Crystal record: SrCdRuO4 (I4mm)

This crystal was built from SrCaRuO4 (I4mm; itself made from Sr2RuO4 by substitution) by replacing Ca by Cd.

The DFT code relaxed the cell in PBEsol, with the DFT code's soft PAW datasets, plane waves to 420 eV, Gaussian smearing of 0.1 eV. That geometry also served for the hybrid HSE06 and r2SCAN. A copy was also relaxed with the machine-learned potential MACE-MPA-0.

Computing times, on virtual CPUs of a shared Intel Xeon (Granite Rapids) server
Method | k-points | One run
PBEsol | 10×10×10 | 3.9 min on 1 CPU
r2SCAN | 10×10×10 | 5.4 min on 2 CPUs
HSE06 | 5×5×5 | 2.4 min on 4 CPUs
MACE-MPA-0 | n/a | under 1 s on 1 CPU
One run is the wall time to compute the 7-atom cell from scratch, at fixed geometry with those k-points, plus any analysis of its bands, orbitals and charges, which differs between methods.

A machine-learned potential finds that this structure, once disturbed, distorts and gains at least 49 meV per atom. The density of states is a broadened average over interpolated bands, and can be 20% or more from the value at the Fermi level itself. The spins were started parallel, and another order may lie lower.

The crystal is tetragonal (I4mm). Its primitive cell in fractional coordinates:
a, b, c = 3.78, 3.78, 6.812 Å; α, β, γ = 106.11°, 73.89°, 90°
O 0.8318 0.1682 0.3365
O 0.1601 0.8399 0.6798
O 0.5005 0.9995 0.999
O 0.0005 0.4995 0.999
Cd 0.6568 0.3432 0.6865
Sr 0.3498 0.6502 0.3005
Ru 0.0006 0.9994 0.9987

Property | Method and value
Formation energy (eV/atom) | PBEsol gives −1.503, MACE-MPA-0 gives −1.553
Spin moment per atom (μB) | PBEsol gives 0.03, HSE06 gives 0.29, r2SCAN gives 0.28
Volume per atom (Å³) | PBEsol gives 12.79, MACE-MPA-0 gives 13.59
Density of states at E_F (states/eV per atom) | PBEsol gives 0.45, r2SCAN gives 0.22

It has no band gap in PBEsol, and the states at the Fermi level are mainly Ru d and O p. With 13×13×13 k-points in place of 10×10×10, PBEsol gives a spin moment per atom of 0.00 μB.

At 0 K, MACE-MPA-0 finds it unstable, with imaginary vibration at the zone centre (down to 99i cm⁻¹).